Magnetic moments of Ta3V7Si6 (P-62m)

The starting structure is Materials Project mp-1218038.

Method
VASP relaxed the atoms and the lattice in PBE, with PBE PAW potentials (Si, V_pv, Ta_pv), a 520 eV cutoff, Gaussian smearing of 0.1 eV and 4×4×6 k-points along the computed cell's own vectors. The spins are collinear and spin–orbit coupling is left out, so no moment has an orbital part. An atom's moment is the part within a sphere round it, so the atoms' moments needn't add up to the cell's.

Computing times, on virtual CPUs of a shared Intel Xeon server
Method | k-points | Work | Runs | Total CPU time
PBE (VASP) | 4×4×6 | 1 cell of 16 atoms, relaxed | 4 | 93 min
A total includes any relaxation, mostly from another method's geometry, and further runs for band edges, spin states, other properties or references, whose cells and meshes can differ.

The PBE formation energy is against the pure elements, each relaxed by the same method, and has no fitted corrections. In a test on known compounds, such values lay typically 0.05 eV per atom from measured enthalpies, and over 0.18 in one case of ten. It doesn't show whether the crystal is stable against other compounds.

Structure
The crystal is hexagonal, P-62m (No. 189), with a = 7.286 Å, c = 4.899 Å. These and the sites are of the conventional cell, and the computed one has 16 atoms.

Element | Site | Position | Spin moment in PBE (μB)
Si | 3g | 0, 0.3887, 1/2 | 0.00
Si | 3f | 0, 0.5912, 0 | 0.00
V | 4h | 1/3, 2/3, 0.2540 | 0.00
V | 3g | 0, 0.7350, 1/2 | 0.00
Ta | 3f | 0, 0.2290, 0 | 0.00

Results
Property | Method and value
Net spin moment of the 16-atom cell | PBE gives 0.00 μB
Formation energy | PBE gives −0.577 eV/atom
Volume | PBE gives 14.08 Å³ per atom

In PBE the state given has no atom with a moment of 0.1 μB or more, and no gap or one of under 0.1 eV. Its spins started with sizes of 2.5 μB on V. The crystal was first relaxed from a start with parallel spins, and two other patterns of signs were then tried at that geometry. Both ended with much the same moments as the first. An order that wasn't tried may lie lower. The relaxation kept the symmetry of the atoms and their starting spins. Any distortions of under 0.02 Å were then averaged out.